PbHg4S5 (I4/mmm)

PbHg4S5 was derived from PbCd4Se5 (I4/mmm; itself made from CdSe by substitution) by replacing Se by S, then replacing Cd by Hg.

r2SCAN: meta-GGA DFT (VASP), gave the structure
HSE06: hybrid DFT (VASP), at the r2SCAN geometry

Computing times, on virtual CPUs of a shared Intel Xeon server
Method | k-points | One run
r2SCAN (VASP) | 8×8×8 | 2.9 min on 8 CPUs
r2SCAN+rVV10 (VASP) | 8×8×8 | 12 min on 2 CPUs
HSE06 (VASP) | 8×8×8 | 96 min on 16 CPUs
One run is the wall time to compute the 10-atom cell from scratch, at fixed geometry with those k-points, plus any analysis of its bands, orbitals and charges, which differs between methods. HSE06 (VASP) takes its exact exchange from every second k-point along each axis.

A machine-learned potential finds that this structure, once disturbed, distorts and gains at least 93 meV per atom. The formation energy's elemental references include the S8 molecule. HSE06 tends to make a metal's bands too wide and its moments too large, so a GGA is often nearer to measurement. The density of states is a broadened average over interpolated bands, and can be 20% or more from the value at the Fermi level itself.

The crystal is tetragonal (I4/mmm). Its primitive cell in JSON:
{"lattice_angstrom": [[0.0, -4.0134, 0.0], [-4.0134, 0.0, 0.0], [2.0067, -2.0067, -13.79]], "species": ["S", "S", "S", "S", "S", "Hg", "Hg", "Hg", "Hg", "Pb"], "fractional": [[0.896, 0.104, 0.208], [0.2984, 0.7016, 0.4032], [0.7016, 0.2984, 0.5968], [0.104, 0.896, 0.792], [0.5, 0.5, 0.0], [0.3963, 0.6037, 0.2073], [0.7984, 0.2016, 0.4032], [0.2016, 0.7984, 0.5968], [0.6037, 0.3963, 0.7927], [0.0, 0.0, 0.0]]}

Property | Method and value
Formation energy (eV/atom) | r2SCAN gives −0.156
Volume per atom (Å³) | r2SCAN gives 22.21
Density of states at E_F (states/eV per atom) | r2SCAN gives 0.25, HSE06 gives 0.15

It has no band gap in r2SCAN. It has none in HSE06 either. Local-orbital vdW-DF in the program SIESTA disagrees on the formation energy, giving −0.343 eV/atom. N12 in the program VASP disagrees on the formation energy, giving 0.016 eV/atom.

At 0 K, the machine-learned potential PET-OMat-S finds it unstable, with imaginary vibration in a supercell of 40 atoms (down to 129i cm⁻¹).